Relaxed structures: CuSnF6

In CuSnF6, every Cu atom was replaced by Ca, Cr, Cd or Ba. Each began in the structure of CuSnF6, and the atoms and the lattice relaxed within its symmetry.

CrSnF6 (R-3), spin-polarized, unstable to distortion according to a learned potential, relaxed in PBE (VASP):
{"group": "R-3", "cell": {"a": 5.587, "c": 14.138}, "sites": [["Cr", "3b", 0, 0, 0.5], ["F", "18f", 0.0145, 0.5832, 0.2467], ["Sn", "3a", 0, 0, 0]]}

BaSnF6 (R-3), relaxed in PBE (VASP):
{"group": "R-3", "cell": {"a": 6.271, "c": 16.091}, "sites": [["Ba", "3b", 0, 0, 0.5], ["F", "18f", 0.048, 0.4415, 0.7388], ["Sn", "3a", 0, 0, 0]]}

CrSnF6 (R-3), held on the lattice of CuSnF6, spin-polarized, relaxed in PBE (VASP):
{"group": "R-3", "cell": {"a": 5.357, "c": 13.993}, "sites": [["Cr", "3b", 0, 0, 0.5], ["F", "18f", 0.0183, 0.3902, 0.2465], ["Sn", "3a", 0, 0, 0]]}
